Crystal record: Nb5V2Ni6 (R-3m)

The starting structure is that of Nb7Ni6 (R-3m), with the Nb on one of its sites replaced by V.

VASP relaxed the atoms and the lattice in PBE, with PBE PAW potentials (V_pv, Ni_pv, Nb_pv), a 520 eV cutoff, Gaussian smearing of 0.1 eV and 6×6×6 k-points along the computed cell's own vectors. The spins are collinear and spin–orbit coupling is left out, so no moment has an orbital part. An atom's moment is the part within a sphere round it, so the atoms' moments needn't add up to the cell's.

Computing times, on virtual CPUs of a shared Intel Xeon server
Method | k-points | Work | Runs | Total CPU time
PBE (VASP) | 6×6×6 | 1 cell of 13 atoms, relaxed | 7 | 35 h
A total includes any relaxation, mostly from another method's geometry, and further runs for band edges, spin states, other properties or references, whose cells and meshes can differ.

The PBE formation energy is against the pure elements, each relaxed by the same method, and has no fitted corrections. In a test on known compounds, such values lay typically 0.05 eV per atom from measured enthalpies, and over 0.18 in one case of ten. It doesn't show whether the crystal is stable against other compounds.

The crystal is trigonal, R-3m (No. 166, hexagonal axes), with a = 4.875 Å, c = 26.441 Å. These and the sites are of the conventional cell, and the computed one has 13 atoms.

Element | Site | Position | Spin moment in PBE (μB)
V | 6c | 0, 0, 0.4561 | 0.00
Ni | 18h | 0.3400, 0.1700, 0.0794 | 0.00
Nb | 3a | 0, 0, 0 | 0.00
Nb | 6c | 0, 0, 0.1634 | 0.00
Nb | 6c | 0, 0, 0.3530 | 0.00

Net spin moment of the 13-atom cell: PBE gives 0.00 μB
Formation energy: PBE gives −0.178 eV/atom
Volume: PBE gives 13.96 Å³ per atom

In PBE the state given has no atom with a moment of 0.1 μB or more, and no gap or one of under 0.1 eV. Its spins started with sizes of 2.5 μB on V and 1.5 μB on Ni. The crystal was first relaxed from a start with parallel spins, and two other patterns of signs were then tried at that geometry. Both ended with much the same moments as the first. An order that wasn't tried may lie lower. The relaxation kept the symmetry of the atoms and their starting spins. Any distortions of under 0.02 Å were then averaged out.